Magnetic moments of DyCuMnSn2 (P4/nmm)

The starting structure is that of CeCu2Sn2 (P4/nmm), with Ce replaced by Dy, and the Cu on one of its sites replaced by Mn.

VASP relaxed the atoms and the lattice in PBE, with PBE PAW potentials (Mn_pv, Cu, Sn_d, Dy_3), a 520 eV cutoff, Gaussian smearing of 0.1 eV and 6×6×3 k-points along the computed cell's own vectors. The spins are collinear and spin–orbit coupling is left out, so no moment has an orbital part. An atom's moment is the part within a sphere round it, so the atoms' moments needn't add up to the cell's. In a test, such moments on V to Ni lay typically 0.2 to 0.4 μB from measured ordered moments. In a test, a search of spin orders like the one below ended with antiparallel spins for three in four known antiferromagnets, and with parallel ones for seven in eight ferromagnets.

Computing times, on virtual CPUs of a shared Intel Xeon server
Method | k-points | Work | Runs | Total CPU time
PBE (VASP) | 6×6×3 | 1 cell of 10 atoms, relaxed | 9 | 2.5 h
A total includes any relaxation, mostly from another method's geometry, and further runs for band edges, spin states, other properties or references, whose cells and meshes can differ.

The 4f electrons of Dy are frozen in the core, as in Dy³⁺, so no computed moment includes theirs. By Hund's rules the free ion has 10 μB, from spin and orbit together, and a crystal's field can lower that. The PBE formation energy is against the pure elements, each relaxed by the same method, and has no fitted corrections. In a test on known compounds, such values lay typically 0.05 eV per atom from measured enthalpies, and over 0.18 in one case of ten. It doesn't show whether the crystal is stable against other compounds.

The crystal is tetragonal (P4/nmm). Its 10-atom cell in JSON:
{"lattice_angstrom": [[4.3381, 0.0, 0.0], [0.0, 4.3381, 0.0], [0.0, 0.0, 11.2523]], "species": ["Mn", "Mn", "Cu", "Cu", "Sn", "Sn", "Sn", "Sn", "Dy", "Dy"], "fractional": [[0.0, 0.0, 0.0], [0.5, 0.5, 0.0], [0.0, 0.5, 0.6371], [0.5, 0.0, 0.3629], [0.0, 0.0, 0.5], [0.5, 0.5, 0.5], [0.0, 0.5, 0.8588], [0.5, 0.0, 0.1412], [0.0, 0.5, 0.2528], [0.5, 0.0, 0.7472]]}

Spin moments in μB, without the 4f electrons of Dy, in the same order of atoms:
PBE: 3.42 −3.42 0.00 0.00 0.00 0.00 0.00 0.00 0.00 0.00

Property | Method and value
Net spin moment of the 10-atom cell, without the 4f electrons of Dy | PBE gives 0.00 μB
Formation energy | PBE gives −0.251 eV/atom
Volume | PBE gives 21.18 Å³ per atom

In PBE the state given has antiparallel spins that cancel, and no gap or one of under 0.1 eV. Its spins started with sizes of 4 μB on Mn. The crystal was first relaxed from a start with parallel spins, and two other patterns of signs were then tried at that geometry. The lower lay 78 meV per atom of Mn below the first state, so it was relaxed in its turn and is the one given. The first had parallel spins, with a net moment of 6.45 μB for this cell. An order that wasn't tried may lie lower. The relaxation kept the symmetry of the atoms and their starting spins. Any distortions of under 0.02 Å were then averaged out.